Relaxed structures: Hg2PCl

In Hg2PCl, every Hg atom was replaced by Mg, Zn or Cd. Each began in the structure of Hg2PCl, and the atoms and the lattice relaxed within its symmetry.

Hg2PCl (P3m1), unstable to distortion according to a learned potential, relaxed in r2SCAN (VASP):
{"group": "P3m1", "cell": {"a": 4.315, "c": 7.148}, "sites": [["Cl", "1c", "2/3", "1/3", 0.3662], ["Hg", "1a", 0, 0, 0.5587], ["Hg", "1c", "2/3", "1/3", 0.9286], ["P", "1a", 0, 0, 0.8982]]}

Hg2PCl (P3m1), unstable to distortion according to a learned potential, relaxed in PBEsol (GPAW):
{"group": "P3m1", "cell": {"a": 4.285, "c": 7.044}, "sites": [["Cl", "1c", "2/3", "1/3", 0.3668], ["Hg", "1a", 0, 0, 0.5535], ["Hg", "1c", "2/3", "1/3", 0.9317], ["P", "1a", 0, 0, 0.8997]]}

Hg2PCl (P3m1), unstable to distortion according to a learned potential, relaxed in optB88-vdW (VASP):
{"group": "P3m1", "cell": {"a": 4.357, "c": 7.123}, "sites": [["Cl", "1c", "2/3", "1/3", 0.362], ["Hg", "1a", 0, 0, 0.5551], ["Hg", "1c", "2/3", "1/3", 0.933], ["P", "1a", 0, 0, 0.9016]]}

Hg2PCl (P3m1), unstable to distortion according to a learned potential, relaxed in LDA (CP2K):
{"group": "P3m1", "cell": {"a": 4.232, "c": 6.894}, "sites": [["Cl", "1c", "2/3", "1/3", 0.3639], ["Hg", "1a", 0, 0, 0.5509], ["Hg", "1c", "2/3", "1/3", 0.9345], ["P", "1a", 0, 0, 0.9025]]}

Mg2PCl (P-6m2), relaxed in LDA (CP2K):
{"group": "P-6m2", "cell": {"a": 4.482, "c": 5.184}, "sites": [["Cl", "1e", "2/3", "1/3", 0], ["Mg", "1a", 0, 0, 0], ["Mg", "1f", "2/3", "1/3", 0.5], ["P", "1b", 0, 0, 0.5]]}

Zn2PCl (P3m1), unstable to distortion according to a learned potential, relaxed in r2SCAN (VASP):
{"group": "P3m1", "cell": {"a": 3.949, "c": 6.661}, "sites": [["Cl", "1c", "2/3", "1/3", 0.3842], ["P", "1a", 0, 0, 0.8921], ["Zn", "1a", 0, 0, 0.5554], ["Zn", "1c", "2/3", "1/3", 0.9201]]}

Zn2PCl (P3m1), unstable to distortion according to a learned potential, relaxed in PBEsol (GPAW):
{"group": "P3m1", "cell": {"a": 3.935, "c": 6.535}, "sites": [["Cl", "1c", "2/3", "1/3", 0.3806], ["P", "1a", 0, 0, 0.8958], ["Zn", "1a", 0, 0, 0.552], ["Zn", "1c", "2/3", "1/3", 0.9233]]}

Zn2PCl (P3m1), unstable to distortion according to a learned potential, relaxed in LDA (CP2K):
{"group": "P3m1", "cell": {"a": 3.899, "c": 6.376}, "sites": [["Cl", "1c", "2/3", "1/3", 0.3751], ["P", "1a", 0, 0, 0.8971], ["Zn", "1a", 0, 0, 0.5468], ["Zn", "1c", "2/3", "1/3", 0.9327]]}

Cd2PCl (P3m1), relaxed in PBEsol (GPAW):
{"group": "P3m1", "cell": {"a": 4.279, "c": 6.828}, "sites": [["Cd", "1a", 0, 0, 0.5441], ["Cd", "1c", "2/3", "1/3", 0.9332], ["Cl", "1c", "2/3", "1/3", 0.3732], ["P", "1a", 0, 0, 0.9012]]}

Cd2PCl (P3m1), relaxed in optB88-vdW (VASP):
{"group": "P3m1", "cell": {"a": 4.353, "c": 6.924}, "sites": [["Cd", "1a", 0, 0, 0.5445], ["Cd", "1c", "2/3", "1/3", 0.9362], ["Cl", "1c", "2/3", "1/3", 0.3697], ["P", "1a", 0, 0, 0.9014]]}

Cd2PCl (P3m1), relaxed in LDA (CP2K):
{"group": "P3m1", "cell": {"a": 4.262, "c": 6.715}, "sites": [["Cd", "1a", 0, 0, 0.5407], ["Cd", "1c", "2/3", "1/3", 0.9376], ["Cl", "1c", "2/3", "1/3", 0.3699], ["P", "1a", 0, 0, 0.9035]]}

Cd2PCl (P3m1), held on the lattice of Hg2PCl, relaxed in r2SCAN (VASP):
{"group": "P3m1", "cell": {"a": 4.315, "c": 7.149}, "sites": [["Cd", "1a", 0, 0, 0.5501], ["Cd", "1c", "2/3", "1/3", 0.9291], ["Cl", "1c", "2/3", "1/3", 0.379], ["P", "1a", 0, 0, 0.8935]]}

Cd2PCl (P3m1), held on the lattice of Hg2PCl, relaxed in PBEsol (GPAW):
{"group": "P3m1", "cell": {"a": 4.285, "c": 7.044}, "sites": [["Cd", "1a", 0, 0, 0.5484], ["Cd", "1c", "2/3", "1/3", 0.9283], ["Cl", "1c", "2/3", "1/3", 0.3792], ["P", "1a", 0, 0, 0.8958]]}

Cd2PCl (P3m1), held on the lattice of Hg2PCl, relaxed in LDA (CP2K):
{"group": "P3m1", "cell": {"a": 4.231, "c": 6.895}, "sites": [["Cd", "1a", 0, 0, 0.5439], ["Cd", "1c", "2/3", "1/3", 0.94], ["Cl", "1c", "2/3", "1/3", 0.37], ["P", "1a", 0, 0, 0.8979]]}
